Tetragonal Co2Pd2Ni from first principles

The starting structure is that of Co (Fm-3m), with 2/5 of the Co replaced by Pd and 1/5 of the Co replaced by Ni in one ordered arrangement.

Structure relaxed by PBEsol in the program VASP. Also run on that structure: the hybrid HSE06 (our DFT code).

Computing times, on virtual CPUs of a shared AMD EPYC server
Method | k-points | One run
PBEsol (VASP) | 15×15×15 | not given
r2SCAN (our DFT code) | 15×15×15 | 2.6 min on 2 CPUs
HSE06 (our DFT code) | 12×12×12 | 2.3 min on 16 CPUs
PBEsol+DMFT (w2dynamics) | 14×14×14 | not given
One run is the wall time to compute the 5-atom cell from scratch, at fixed geometry with those k-points, plus any analysis of its bands, orbitals and charges, which differs between methods. DMFT's k-points and times are for primitive cells, which can have fewer atoms, and one run covers its bands and all the iterations of its loop.

The anisotropy is the energy with the spins across an axis, as a mean over such directions, less that with them along it. Here that axis is the crystal's main axis of symmetry. It is the spin-orbit part alone, with no dipolar or shape energy, for a perfectly ordered crystal at 0 K, from the magnetic force theorem on a finer k-mesh than the one listed (in the first method, 24×24×24). In tests on 17 metals, PBEsol gave the measured sign for 16, but came within a factor of two for only 10. HSE06 tends to make a metal's bands too wide and its moments too large, so a GGA is often nearer to measurement. Bulk Co2Pd2Ni was computed with parallel spins. At its relaxed geometry under PBEsol, the lower of two antiparallel starts ends within 15 meV per magnetic atom, so the true order is left open.

The crystal is tetragonal (I4mm). Its primitive cell in POSCAR format:
Co2Pd2Ni
1.0
0 -2.6092 0
-2.6092 0 0
1.3046 -1.3046 -8.9259
Co Ni Pd
2 1 2
Direct
0.9991 0.0009 0.0018
0.4119 0.5881 0.1762
0.5885 0.4115 0.8231
0.8089 0.1911 0.3822
0.1916 0.8084 0.6167

Property | Method and value
Formation energy (eV/atom) | PBEsol gives 0.034
Spin moment per atom (μB) | PBEsol gives 0.91, HSE06 gives 1.11
Volume per atom (Å³) | PBEsol gives 12.15
Magnetocrystalline anisotropy (positive for an easy axis), in meV/atom | PBEsol gives −0.069

It has no band gap in PBEsol, and the states at the Fermi level are mainly Co d, Pd d and Ni d. It has none in HSE06 either. With levels on about a quarter more k-points along each axis than its usual fine mesh, PBEsol gives a magnetocrystalline anisotropy (positive for an easy axis) of −0.052 meV/atom. r2SCAN in our DFT code disagrees on the magnetocrystalline anisotropy (positive for an easy axis), giving 0.021 meV/atom. Dynamical mean-field theory (PBEsol+DMFT in w2dynamics; U = 7.3 eV and J = 0.88 eV on Co d; U = 8.5 eV and J = 0.93 eV on Ni d; U = 5.1 eV and J = 0.7 eV on Pd d) describes the paramagnet at 600 K. Such results depend on U and J. The paramagnet is a metal whose quasiparticles are damped, so its mass enhancement is rough. It has a mass enhancement of 3.1 and unscreened d moments of up to 1.3 μB.

At 0 K, PBEsol in our DFT code finds no imaginary vibration at the zone centre. In PBEsol it is unstable against its elements.